Trigonal Cd3Zn4S3Te4 from first principles

The starting structure is that of ZnTe (F-43m), with 3/7 of the Te replaced by S and 3/7 of the Zn replaced by Cd in one ordered arrangement.

r2SCAN: meta-GGA DFT (VASP), gave the structure
HSE06: hybrid DFT (VASP), at the r2SCAN geometry
PBEsol: plane-wave DFT (VASP), relaxed for itself
PET-OMat-S: machine-learned potential, relaxed for itself

Computing times, on virtual CPUs of a shared Intel Xeon server
Method | k-points | One run
r2SCAN (VASP) | 9×9×9 | 9.9 min on 16 CPUs
PBEsol (VASP) | 9×9×9 | 3.2 min on 12 CPUs
HSE06 (VASP) | 5×5×5 | 4.4 h on 16 CPUs
PET-OMat-S | n/a | under 1 s on 1 CPU
One run is the wall time to compute the 14-atom cell from scratch, at fixed geometry with those k-points, plus any analysis of its bands, orbitals and charges, which differs between methods.

Spin-orbit coupling is left out of the properties listed below, though the crystal holds Te. The formation energy's elemental references include the S8 molecule.

Property | Method and value
Band gap (eV) | r2SCAN gives 0.32, HSE06 gives 0.78, PBEsol gives 0.00
Formation energy (eV/atom) | r2SCAN gives −0.617, PBEsol gives −0.451, PET-OMat-S gives −0.505
Volume per atom (Å³) | r2SCAN gives 27.18, PBEsol gives 26.54, PET-OMat-S gives 28.08
Bulk modulus (GPa) | PET-OMat-S gives 44

In r2SCAN the valence edge is mainly Te p; the conduction edge is mainly Zn s and S s. The force field Stillinger-Weber disagrees on the bulk modulus, giving 68 GPa.

At 0 K, PET-OMat-S finds no imaginary vibration in a supercell of 56 atoms.

Trigonal, R3m (No. 160, hexagonal axes), with a = 4.236 Å, c = 73.461 Å
S 3a (0, 0, 0.0320), 3a (0, 0, 0.4594), 3a (0, 0, 0.3255)
Zn 3a (0, 0, 0.3571), 3a (0, 0, 0.0636), 3a (0, 0, 0.9354), 3a (0, 0, 0.6506)
Cd 3a (0, 0, 0.7816), 3a (0, 0, 0.4937), 3a (0, 0, 0.2157)
Te 3a (0, 0, 0.7432), 3a (0, 0, 0.1777), 3a (0, 0, 0.8997), 3a (0, 0, 0.6147)